Relaxed structures: MgSe

Superlattices of MgSe and MnSe were built with (001) interfaces. Each has n planes of Mg and then n of Mn, and n was varied. Each stands free: its atoms and lattice relaxed, so the two kinds of layer share one in-plane lattice. The two pure crystals are given unstrained, in the same structure.

MgSe (Fm-3m), relaxed in r2SCAN (our DFT code):
{"group": "Fm-3m", "cell": {"a": 5.472}, "sites": [["Mg", "4a", 0, 0, 0], ["Se", "4b", 0, 0, 0.5]]}

MgSe (Fm-3m), relaxed in WC (GPAW):
{"group": "Fm-3m", "cell": {"a": 5.455}, "sites": [["Mg", "4a", 0, 0, 0], ["Se", "4b", 0, 0, 0.5]]}

MgSe (Fm-3m), relaxed in rSCAN (VASP):
{"group": "Fm-3m", "cell": {"a": 5.46}, "sites": [["Mg", "4a", 0, 0, 0], ["Se", "4b", 0, 0, 0.5]]}

MgSe (Fm-3m), relaxed in AM05 (SIESTA):
{"group": "Fm-3m", "cell": {"a": 5.494}, "sites": [["Mg", "4a", 0, 0, 0], ["Se", "4b", 0, 0, 0.5]]}

MgMnSe2 (P4/mmm), 1 + 1 superlattice, spin-polarized, not the ground state, relaxed in PBEsol (our DFT code):
{"group": "P4/mmm", "cell": {"a": 3.798, "c": 5.369}, "sites": [["Mg", "1d", 0.5, 0.5, 0.5], ["Mn", "1a", 0, 0, 0], ["Se", "1b", 0, 0, 0.5], ["Se", "1c", 0.5, 0.5, 0]]}

MgMnSe2 (P4/mmm), 1 + 1 superlattice, spin-polarized, not the ground state, relaxed in WC (GPAW):
{"group": "P4/mmm", "cell": {"a": 3.805, "c": 5.378}, "sites": [["Mg", "1d", 0.5, 0.5, 0.5], ["Mn", "1a", 0, 0, 0], ["Se", "1b", 0, 0, 0.5], ["Se", "1c", 0.5, 0.5, 0]]}

MgMnSe2 (P4/mmm), 1 + 1 superlattice, spin-polarized, not the ground state, relaxed in rSCAN (VASP):
{"group": "P4/mmm", "cell": {"a": 3.858, "c": 5.46}, "sites": [["Mg", "1d", 0.5, 0.5, 0.5], ["Mn", "1a", 0, 0, 0], ["Se", "1b", 0, 0, 0.5], ["Se", "1c", 0.5, 0.5, 0]]}

MgMnSe2 (P4/mmm), 1 + 1 superlattice, spin-polarized, not the ground state, relaxed in AM05 (SIESTA):
{"group": "P4/mmm", "cell": {"a": 3.832, "c": 5.42}, "sites": [["Mg", "1d", 0.5, 0.5, 0.5], ["Mn", "1a", 0, 0, 0], ["Se", "1b", 0, 0, 0.5], ["Se", "1c", 0.5, 0.5, 0]]}

MgMnSe2 (P4/nmm), 2 + 2 superlattice, spin-polarized, not the ground state, relaxed in PBEsol (our DFT code):
{"group": "P4/nmm", "origin": 2, "cell": {"a": 3.8, "c": 10.854}, "sites": [["Mg", "2c", 0.25, 0.25, 0.626], ["Mn", "2c", 0.25, 0.25, 0.1249], ["Se", "2c", 0.25, 0.25, 0.3726], ["Se", "2c", 0.25, 0.25, 0.8777]]}

MgMnSe2 (P4/mmm), 3 + 3 superlattice, spin-polarized, not the ground state, relaxed in r2SCAN (our DFT code):
{"group": "P4/mmm", "cell": {"a": 3.866, "c": 16.408}, "sites": [["Mg", "1b", 0, 0, 0.5], ["Mg", "2h", 0.5, 0.5, 0.333], ["Mn", "1c", 0.5, 0.5, 0], ["Mn", "2g", 0, 0, 0.1668], ["Se", "1a", 0, 0, 0], ["Se", "1d", 0.5, 0.5, 0.5], ["Se", "2g", 0, 0, 0.333], ["Se", "2h", 0.5, 0.5, 0.1663]]}

MgMnSe2 (P4/mmm), 3 + 3 superlattice, spin-polarized, not the ground state, relaxed in PBEsol (our DFT code):
{"group": "P4/mmm", "cell": {"a": 3.795, "c": 16.218}, "sites": [["Mg", "1b", 0, 0, 0.5], ["Mg", "2h", 0.5, 0.5, 0.3312], ["Mn", "1c", 0.5, 0.5, 0], ["Mn", "2g", 0, 0, 0.1639], ["Se", "1a", 0, 0, 0], ["Se", "1d", 0.5, 0.5, 0.5], ["Se", "2g", 0, 0, 0.3296], ["Se", "2h", 0.5, 0.5, 0.1639]]}

MgMnSe2 (P4/nmm), 4 + 4 superlattice, spin-polarized, not the ground state, relaxed in r2SCAN (our DFT code):
{"group": "P4/nmm", "origin": 2, "cell": {"a": 3.867, "c": 21.882}, "sites": [["Mg", "2c", 0.25, 0.25, 0.4376], ["Mg", "2c", 0.25, 0.25, 0.6878], ["Mn", "2c", 0.25, 0.25, 0.1877], ["Mn", "2c", 0.25, 0.25, 0.9376], ["Se", "2c", 0.25, 0.25, 0.0626], ["Se", "2c", 0.25, 0.25, 0.3122], ["Se", "2c", 0.25, 0.25, 0.5626], ["Se", "2c", 0.25, 0.25, 0.8128]]}

MgMnSe2 (P4/nmm), 4 + 4 superlattice, spin-polarized, not the ground state, relaxed in PBEsol (our DFT code):
{"group": "P4/nmm", "origin": 2, "cell": {"a": 3.793, "c": 21.505}, "sites": [["Mg", "2c", 0.25, 0.25, 0.436], ["Mg", "2c", 0.25, 0.25, 0.6913], ["Mn", "2c", 0.25, 0.25, 0.1836], ["Mn", "2c", 0.25, 0.25, 0.9401], ["Se", "2c", 0.25, 0.25, 0.0613], ["Se", "2c", 0.25, 0.25, 0.3076], ["Se", "2c", 0.25, 0.25, 0.5638], ["Se", "2c", 0.25, 0.25, 0.8174]]}

MnSe (Fm-3m), spin-polarized, not the ground state, relaxed in r2SCAN (our DFT code):
{"group": "Fm-3m", "cell": {"a": 5.469}, "sites": [["Mn", "4a", 0, 0, 0], ["Se", "4b", 0, 0, 0.5]]}

MnSe (Fm-3m), spin-polarized, not the ground state, relaxed in PBEsol (our DFT code):
{"group": "Fm-3m", "cell": {"a": 5.23}, "sites": [["Mn", "4a", 0, 0, 0], ["Se", "4b", 0, 0, 0.5]]}

MnSe (Fm-3m), spin-polarized, not the ground state, relaxed in WC (GPAW):
{"group": "Fm-3m", "cell": {"a": 5.251}, "sites": [["Mn", "4a", 0, 0, 0], ["Se", "4b", 0, 0, 0.5]]}

MnSe (Fm-3m), spin-polarized, not the ground state, relaxed in rSCAN (VASP):
{"group": "Fm-3m", "cell": {"a": 5.459}, "sites": [["Mn", "4a", 0, 0, 0], ["Se", "4b", 0, 0, 0.5]]}

MnSe (Fm-3m), spin-polarized, not the ground state, relaxed in AM05 (SIESTA):
{"group": "Fm-3m", "cell": {"a": 5.296}, "sites": [["Mn", "4a", 0, 0, 0], ["Se", "4b", 0, 0, 0.5]]}
